Relaxed structures: LaPdCuZn

One point defect at a time was put into LaPdCuZn: Cu vacancy; Zn vacancy; Cu-on-Pd antisite. The perfect cell has 32 atoms. Its lattice was held, and the atoms relaxed.

A neutral Cu vacancy in LaPdCuZn (R3m), 32-atom cell, relaxed in r2SCAN:
{"group": "R3m", "cell": {"a": 8.709, "c": 29.306}, "sites": [["Cu", "3a", 0, 0, 0.6005], ["Cu", "9b", 0.0002, 0.5001, 0.101], ["Cu", "9b", 0.0009, 0.5005, 0.6009], ["La", "3a", 0, 0, 0.0051], ["La", "3a", 0, 0, 0.4992], ["La", "9b", 0.0053, 0.5026, 0.5], ["La", "9b", 0.167, 0.334, 0.3326], ["Pd", "3a", 0, 0, 0.3951], ["Pd", "3a", 0, 0, 0.8997], ["Pd", "9b", 0.0013, 0.5007, 0.896], ["Pd", "9b", 0.0014, 0.5007, 0.3979], ["Zn", "3a", 0, 0, 0.2509], ["Zn", "3a", 0, 0, 0.7529], ["Zn", "9b", 0.0013, 0.5006, 0.2506], ["Zn", "9b", 0.1669, 0.3338, 0.0828]]}

A neutral Cu vacancy in LaPdCuZn (R3m), 32-atom cell, relaxed in PBEsol:
{"group": "R3m", "cell": {"a": 8.644, "c": 28.79}, "sites": [["Cu", "3a", 0, 0, 0.6007], ["Cu", "9b", 0.0007, 0.5003, 0.1015], ["Cu", "9b", 0.0009, 0.5004, 0.6015], ["La", "3a", 0, 0, 0.0047], ["La", "3a", 0, 0, 0.499], ["La", "9b", 0.0039, 0.502, 0.5001], ["La", "9b", 0.1672, 0.3344, 0.3327], ["Pd", "3a", 0, 0, 0.3946], ["Pd", "3a", 0, 0, 0.8988], ["Pd", "9b", 0.0013, 0.5007, 0.8955], ["Pd", "9b", 0.0022, 0.5011, 0.3971], ["Zn", "3a", 0, 0, 0.2516], ["Zn", "3a", 0, 0, 0.7533], ["Zn", "9b", 0.0007, 0.5004, 0.7496], ["Zn", "9b", 0.001, 0.5005, 0.2507]]}

A neutral Zn vacancy in LaPdCuZn (R3m), 32-atom cell, relaxed in r2SCAN:
{"group": "R3m", "cell": {"a": 8.709, "c": 29.306}, "sites": [["Cu", "3a", 0, 0, 0.0998], ["Cu", "3a", 0, 0, 0.6022], ["Cu", "9b", 0.0008, 0.5004, 0.6009], ["Cu", "9b", 0.1669, 0.3338, 0.4344], ["La", "3a", 0, 0, 0.5015], ["La", "3a", 0, 0, 0.9988], ["La", "9b", 0.0026, 0.5013, 0], ["La", "9b", 0.1684, 0.3368, 0.8331], ["Pd", "3a", 0, 0, 0.3991], ["Pd", "3a", 0, 0, 0.895], ["Pd", "9b", 0.0003, 0.5001, 0.397], ["Pd", "9b", 0.0132, 0.5066, 0.8985], ["Zn", "3a", 0, 0, 0.7511], ["Zn", "9b", 0.0003, 0.5002, 0.7505], ["Zn", "9b", 0.0026, 0.5013, 0.2495]]}

A neutral Zn vacancy in LaPdCuZn (R3m), 32-atom cell, relaxed in PBEsol:
{"group": "R3m", "cell": {"a": 8.644, "c": 28.79}, "sites": [["Cu", "3a", 0, 0, 0.0999], ["Cu", "3a", 0, 0, 0.6027], ["Cu", "9b", 0.0001, 0.5001, 0.6013], ["Cu", "9b", 0.1669, 0.3338, 0.435], ["La", "3a", 0, 0, 0.5018], ["La", "3a", 0, 0, 0.9985], ["La", "9b", 0.0028, 0.5014, 0.0001], ["La", "9b", 0.1684, 0.3369, 0.8331], ["Pd", "3a", 0, 0, 0.3989], ["Pd", "3a", 0, 0, 0.8943], ["Pd", "9b", 0.0003, 0.5002, 0.3962], ["Pd", "9b", 0.015, 0.5075, 0.8981], ["Zn", "3a", 0, 0, 0.7512], ["Zn", "9b", 0.0005, 0.5002, 0.7507], ["Zn", "9b", 0.0028, 0.5014, 0.2496]]}

A neutral Cu-on-Pd antisite in LaPdCuZn (R3m), 32-atom cell, relaxed in r2SCAN:
{"group": "R3m", "cell": {"a": 8.709, "c": 29.306}, "sites": [["Cu", "3a", 0, 0, 0.1003], ["Cu", "3a", 0, 0, 0.4], ["Cu", "3a", 0, 0, 0.6008], ["Cu", "9b", 0.0002, 0.5001, 0.6013], ["Cu", "9b", 0.0045, 0.5022, 0.0999], ["La", "3a", 0, 0, 0.0002], ["La", "3a", 0, 0, 0.4999], ["La", "9b", 0.167, 0.3341, 0.8333], ["La", "9b", 0.1683, 0.3365, 0.3331], ["Pd", "3a", 0, 0, 0.8967], ["Pd", "9b", 0.0004, 0.5002, 0.897], ["Pd", "9b", 0.1669, 0.3338, 0.7314], ["Zn", "3a", 0, 0, 0.253], ["Zn", "3a", 0, 0, 0.7524], ["Zn", "9b", 0.1669, 0.3338, 0.5838], ["Zn", "9b", 0.1692, 0.3385, 0.0826]]}

A neutral Cu-on-Pd antisite in LaPdCuZn (R3m), 32-atom cell, relaxed in PBEsol:
{"group": "R3m", "cell": {"a": 8.644, "c": 28.79}, "sites": [["Cu", "3a", 0, 0, 0.1009], ["Cu", "3a", 0, 0, 0.3992], ["Cu", "3a", 0, 0, 0.6011], ["Cu", "9b", 0.0001, 0.5001, 0.6018], ["Cu", "9b", 0.0039, 0.5019, 0.1005], ["La", "3a", 0, 0, 0.0002], ["La", "3a", 0, 0, 0.4998], ["La", "9b", 0.167, 0.3341, 0.8333], ["La", "9b", 0.1683, 0.3366, 0.3331], ["Pd", "3a", 0, 0, 0.8961], ["Pd", "9b", 0.0004, 0.5002, 0.8964], ["Pd", "9b", 0.1669, 0.3338, 0.7306], ["Zn", "3a", 0, 0, 0.2528], ["Zn", "3a", 0, 0, 0.7522], ["Zn", "9b", 0.1668, 0.3337, 0.5841], ["Zn", "9b", 0.169, 0.3381, 0.0829]]}
